Trigonal In2Ga3Al3As8 from first principles

In2Ga3Al3As8 was derived from In2Ga3Al3N8 (P3m1; itself made from GaN by substitution) by replacing N by As.

HSE06: hybrid DFT (VASP), gave the structure
G0W0@HSE06: many-body GW (VASP), at the HSE06 geometry
r2SCAN: meta-GGA DFT (VASP), relaxed for itself

Computing times, on virtual CPUs of a shared Intel Xeon server
Method | k-points | One run
HSE06 (VASP) | 4×4×1 | 12 min on 16 CPUs
r2SCAN (VASP) | 8×8×1 | 3.7 min on 4 CPUs
r2SCAN+rVV10 (VASP) | 8×8×1 | 25 min on 4 CPUs
TASK (VASP) | 8×8×1 | 24 min on 2 CPUs
r2SCANh (VASP) | 5×5×1 | 8.3 min on 16 CPUs
G0W0@HSE06 (VASP) | 3×3×1 | 46 min on 16 CPUs
One run is the wall time to compute the 16-atom cell from scratch, at fixed geometry with those k-points, plus any analysis of its bands, orbitals and charges, which differs between methods. Semilocal runs correct the energies, forces and stresses of HSE06 (VASP) for a coarse k-mesh, and a single run's time leaves them out.

The G0W0@HSE06 gap is rough, as its basis and k-mesh aren't fully converged. The HSE06 k-mesh is coarse, which can put its gap about 0.05 eV off.

The crystal is trigonal (P3m1). Its primitive cell in POSCAR format:
In2Ga3Al3As8
1.0
4.0719 0 0
-2.0359 3.5263 0
0 0 26.8561
As Al Ga In
8 3 3 2
Direct
0 0 0.2167
0.6667 0.3333 0.0953
0 0 0.474
0.6667 0.3333 0.3379
0 0 0.7171
0.6667 0.3333 0.595
0 0 0.9742
0.6667 0.3333 0.8381
0 0 0.1248
0.6667 0.3333 0.5031
0.6667 0.3333 0.0034
0.6667 0.3333 0.2466
0 0 0.6251
0.6667 0.3333 0.7467
0 0 0.3759
0 0 0.8761

Band gap (eV): HSE06 gives 1.17, G0W0@HSE06 gives 1.52, r2SCAN gives 0.74
Formation energy (eV/atom): HSE06 gives −0.479, r2SCAN gives −0.474
Volume per atom (Å³): HSE06 gives 24.10, r2SCAN gives 24.19
Harmonic-mean electron mass (m_e): HSE06 gives 0.085, r2SCAN gives 0.073

In HSE06 the gap is direct; the valence edge is mainly As p; the conduction edge is mainly As s and Ga s. PBEsol in the program VASP disagrees on the formation energy, giving −0.301 eV/atom. The machine-learned potential PET-OMat-S disagrees on the formation energy, giving −0.337 eV/atom. evGW0@r2SCAN in the program VASP has no result, as it failed a test of convergence.

At 0 K, the machine-learned potential PET-OMat-S finds no imaginary vibration in a supercell of 64 atoms.